Relaxed structures: PtCoO2

One point defect at a time was put into PtCoO2: Pt-on-Co antisite; Pt vacancy. The perfect cell has 28 atoms. Its lattice was held, and the atoms relaxed.

A neutral Pt-on-Co antisite in PtCoO2 (R-3m), 28-atom cell, relaxed in PBE (Quantum ESPRESSO):
{"group": "R-3", "cell": {"a": 7.544, "c": 17.891}, "sites": [["Co", "18f", 0.0434, 0.2324, 0.1665], ["O", "6c", 0, 0, 0.1116], ["O", "18f", 0.0467, 0.2372, 0.7791], ["O", "18f", 0.0501, 0.2513, 0.5563], ["Pt", "3a", 0, 0, 0], ["Pt", "3b", 0, 0, 0.5], ["Pt", "18f", 0.0476, 0.2396, 0.6679]]}

A neutral Pt vacancy in PtCoO2 (R-3m), 28-atom cell, spin-polarized, relaxed in PBE (Quantum ESPRESSO):
{"group": "R-3", "cell": {"a": 7.544, "c": 17.891}, "sites": [["Co", "3b", 0, 0, 0.5], ["Co", "18f", 0.0481, 0.2356, 0.1667], ["O", "6c", 0, 0, 0.1165], ["O", "18f", 0.0483, 0.2397, 0.5544], ["O", "18f", 0.0496, 0.2415, 0.7783], ["Pt", "18f", 0.0471, 0.24, 0.6664]]}
